SrAg2S2 (C2/c)

This crystal was derived from SrAg2Te2 (P-3m1) by relaxing it anew from a structure of space group C2/c, then replacing Te by S.

The geometry is from HSE06 (our DFT code, 420 eV cutoff) under symmetry constraints. Single-point runs followed with r2SCAN+SOC (our DFT code). Values from r2SCAN (our DFT code) and the machine-learned potential SevenNet-l3i5 follow a separate relaxation.

Computing times, on virtual CPUs of a shared AMD EPYC server
Method | k-points | One run
HSE06 (our DFT code) | 6×6×4 | 74 s on 6 CPUs
r2SCAN (our DFT code) | 6×6×4 | 1.7 min on 1 CPU
r2SCAN+SOC (our DFT code) | 6×6×4 | 77 s on 4 CPUs
B1WC (VASP) | 3×3×2 | not given
SevenNet-l3i5 | n/a | under 1 s on 1 CPU
One run is the wall time to compute the 10-atom cell from scratch, at fixed geometry with those k-points, plus any analysis of its bands, orbitals and charges, which differs between methods.

The formation energy's elemental references include the S8 molecule.

The crystal is monoclinic (C2/c). Its primitive cell in POSCAR format:
SrAg2S2
1.0
2.3851 -7.8588 0.028
2.3851 7.8588 0.028
-0.3554 0 6.274
Sr Ag S
2 4 4
Direct
0.6962 0.3038 0.75
0.3038 0.6962 0.25
0.1957 0.2986 0.6253
0.8043 0.7014 0.3747
0.7014 0.8043 0.8747
0.2986 0.1957 0.1253
0.3158 0.6842 0.75
0.6842 0.3158 0.25
0.0814 0.9186 0.75
0.9186 0.0814 0.25

Property | HSE06 | r2SCAN | r2SCAN+SOC | SevenNet-l3i5
Band gap (eV) | 1.84 | 1.25 | 1.29 | n/a
Formation energy (eV/atom) | −0.972 | −1.035 | n/a | −0.871
Volume per atom (Å³) | 23.54 | 23.11 | n/a | 23.34
Harmonic-mean electron mass (m_e) | 0.282 | 0.290 | 0.289 | n/a
Harmonic-mean hole mass (m_e) | n/a | 0.90 | n/a | n/a
Highest TO phonon at Γ (cm⁻¹) | n/a | n/a | n/a | 267

PBEsol in our DFT code disagrees on the harmonic-mean hole mass, giving 0.65 m_e.

At 0 K, PBEsol in our DFT code finds a vibration that is very soft or unstable.